Relaxed structures: Hf2ZrNb2N5

Biaxial strain was applied to Hf2ZrNb2N5 in the (100) plane. Positive strain is tensile. The atoms and the rest of the lattice relaxed, so that the only stress is the imposed one.

Hf2ZrNb2N5 (I4mm), -0.8% biaxial strain in the (100) plane, relaxed in PBE (VASP):
{"group": "Imm2", "cell": {"a": 3.153, "b": 3.196, "c": 22.423}, "sites": [["Hf", "2a", 0, 0, 0.6011], ["Hf", "2a", 0, 0, 0.797], ["N", "2a", 0, 0, 0.0991], ["N", "2a", 0, 0, 0.3007], ["N", "2a", 0, 0, 0.5034], ["N", "2a", 0, 0, 0.6992], ["N", "2a", 0, 0, 0.8973], ["Nb", "2a", 0, 0, 0.1999], ["Nb", "2a", 0, 0, 0.9983], ["Zr", "2a", 0, 0, 0.4039]]}

Hf2ZrNb2N5 (I4mm), +0.8% biaxial strain in the (100) plane, relaxed in PBE (VASP):
{"group": "Imm2", "cell": {"a": 3.161, "b": 3.204, "c": 22.785}, "sites": [["Hf", "2a", 0, 0, 0.2035], ["Hf", "2a", 0, 0, 0.3987], ["N", "2a", 0, 0, 0.103], ["N", "2a", 0, 0, 0.3009], ["N", "2a", 0, 0, 0.4961], ["N", "2a", 0, 0, 0.6993], ["N", "2a", 0, 0, 0.9009], ["Nb", "2a", 0, 0, 0.0019], ["Nb", "2a", 0, 0, 0.8001], ["Zr", "2a", 0, 0, 0.5954]]}

Hf2ZrNb2N5 (I4mm), +1.6% biaxial strain in the (100) plane, relaxed in PBE (VASP):
{"group": "Imm2", "cell": {"a": 3.143, "b": 3.229, "c": 22.966}, "sites": [["Hf", "2b", 0, 0.5, 0.2038], ["Hf", "2b", 0, 0.5, 0.3985], ["N", "2b", 0, 0.5, 0.1031], ["N", "2b", 0, 0.5, 0.3009], ["N", "2b", 0, 0.5, 0.4959], ["N", "2b", 0, 0.5, 0.6994], ["N", "2b", 0, 0.5, 0.901], ["Nb", "2b", 0, 0.5, 0.0021], ["Nb", "2b", 0, 0.5, 0.8001], ["Zr", "2b", 0, 0.5, 0.5951]]}

Hf2ZrNb2N5 (I4mm), +1.6% biaxial strain in the (100) plane, other dimensions held, relaxed in PBE (VASP):
{"group": "Imm2", "cell": {"a": 3.178, "b": 3.229, "c": 22.966}, "sites": [["Hf", "2b", 0, 0.5, 0.2038], ["Hf", "2b", 0, 0.5, 0.3987], ["N", "2b", 0, 0.5, 0.103], ["N", "2b", 0, 0.5, 0.301], ["N", "2b", 0, 0.5, 0.496], ["N", "2b", 0, 0.5, 0.6994], ["N", "2b", 0, 0.5, 0.9009], ["Nb", "2b", 0, 0.5, 0.002], ["Nb", "2b", 0, 0.5, 0.8001], ["Zr", "2b", 0, 0.5, 0.5952]]}
